Relaxed structures: HfZrSn2S8

In HfZrSn2S8, one S atom in 16 (next to 1 Hf, 1 Sn and 1 Zr) was replaced by As or Se. All runs used one cell of 24 atoms, in which the atoms and the lattice relaxed.

Se substituting for S (next to 1 Hf, 1 Sn and 1 Zr) in HfZrSn2S8 (C2/m), 1 in 16, relaxed in r2SCAN (VASP):
24
Lattice="-7.3532 0.0011 0.0161 3.6887 -3.7076 -5.3122 -3.6866 -11.0334 5.2524" pbc="T T T"
Zr 0.115 -3.745 -5.263
S 0.011 -7.441 -2.73
S -0.02 -3.631 -2.668
Sn -5.51 -9.226 -2.636
S -3.677 -7.434 -2.646
S -3.721 -3.651 -2.586
Sn -5.542 -1.842 -2.549
Se -5.556 -12.896 -0.175
S -1.875 -9.213 -0.072
S -1.872 -1.892 -0.075
S -1.896 -12.868 0.031
Hf -3.619 -11.02 -0.018
S -5.426 -9.222 -0.025
Zr -3.647 -7.361 -0.027
S -5.44 -5.507 -0.016
S -1.884 -5.51 0.025
Hf -3.654 -3.695 -0.011
S -5.424 -1.865 0.04
Sn -5.575 -12.898 2.505
S -3.719 -11.11 2.555
S -3.69 -7.29 2.594
Sn -5.526 -5.504 2.59
S -7.384 -11.104 2.672
S -7.347 -7.289 2.695

Se substituting for S (next to 1 Hf, 1 Sn and 1 Zr) in HfZrSn2S8 (C2/m), 1 in 16, relaxed in PBEsol (VASP):
24
Lattice="-7.2817 0.0013 0.0208 3.6565 -3.6481 -5.2707 -3.6537 -10.866 5.2186" pbc="T T T"
Zr 0.186 -3.683 -5.212
S -0.015 -7.295 -2.699
S -3.677 -7.286 -2.62
S -3.724 -3.625 -2.567
S -0.06 -3.602 -2.643
Sn -5.493 -9.088 -2.519
Sn -5.532 -1.81 -2.428
Se -5.483 -12.705 -0.277
S -1.81 -9.068 -0.094
S -5.381 -5.425 -0.095
S -1.808 -1.866 -0.106
Hf -3.535 -10.847 -0.002
Zr -3.553 -7.247 -0.021
Hf -3.574 -3.637 -0.007
S -1.825 -12.665 0.071
S -5.365 -9.079 0.068
S -1.821 -5.425 0.055
S -5.359 -1.826 0.136
Sn -5.573 -12.704 2.39
S -3.725 -10.912 2.549
Sn -5.514 -5.417 2.485
S -3.688 -7.213 2.581
S -7.344 -10.906 2.671
S -7.303 -7.211 2.684
